Computed properties of HfTiGa4Al6 (I-42m)

This crystal was modelled from HfGa2Al3 (P-4m2) by replacing 50% of the Hf by Ti in an ordered pattern.

Structure relaxed by r2SCAN in our DFT code. Relaxed separately: the hybrid HSE06 (our DFT code), PBEsol (our DFT code) and the machine-learned potential PET-OMAD-S.

Computing times, on virtual CPUs of a shared AMD EPYC server
Method | k-points | One run
r2SCAN (our DFT code) | 6×6×6 | 85 s on 1 CPU
r2SCAN (VASP) | 6×6×6 | not given
PBEsol (our DFT code) | 6×6×6 | 42 s on 1 CPU
r2SCAN+D3(BJ)-ATM (our DFT code) | 6×6×6 | 57 s on 1 CPU
HSE06 (our DFT code) | 6×6×6 | 64 s on 8 CPUs
PET-OMAD-S | n/a | under 1 s on 1 CPU
PBEsol+DMFT (w2dynamics) | 6×6×6 | not given
One run is the wall time to compute the 12-atom cell from scratch, at fixed geometry with those k-points, plus any analysis of its bands, orbitals and charges, which differs between methods. DMFT's k-points and times are for primitive cells, which can have fewer atoms, and one run covers its bands and all the iterations of its loop.

HSE06 tends to make a metal's bands too wide and its moments too large, so a GGA is often nearer to measurement. The density of states is a broadened average over interpolated bands, and can be 20% or more from the value at the Fermi level itself.

data_HfTiGa4Al6
_symmetry_space_group_name_H-M 'I-42m'
_symmetry_Int_Tables_number 121
_cell_length_a 5.629
_cell_length_b 5.629
_cell_length_c 13.054
_cell_angle_alpha 90
_cell_angle_beta 90
_cell_angle_gamma 90
loop_
_atom_site_label
_atom_site_fract_x
_atom_site_fract_y
_atom_site_fract_z
Al1 0 0.5 0
Al2 0.2529 0.2529 0.3419
Ga1 0.2471 0.2471 0.1486
Ti1 0 0 0
Hf1 0 0 0.5

At 0 K, PBEsol finds it unstable against strain.

Method | Formation energy (eV/atom) | Volume per atom (Å³) | Density of states within 0.4 eV of E_F (states/eV per atom)
r2SCAN | −0.230 | 17.24 | 0.38
HSE06 | −0.233 | 17.46 | 0.31
PBEsol | −0.231 | 17.01 | 0.43
PET-OMAD-S | −0.253 | 16.99 | n/a

It has no band gap in r2SCAN. It has none in HSE06 either. Dynamical mean-field theory (PBEsol+DMFT in w2dynamics; U = 3.7 eV and J = 0.57 eV on Ti d) describes the paramagnet at 600 K. Such results depend on U and J. The paramagnet is a Fermi liquid. It has a mass enhancement of 1.0 and no large unscreened d moment.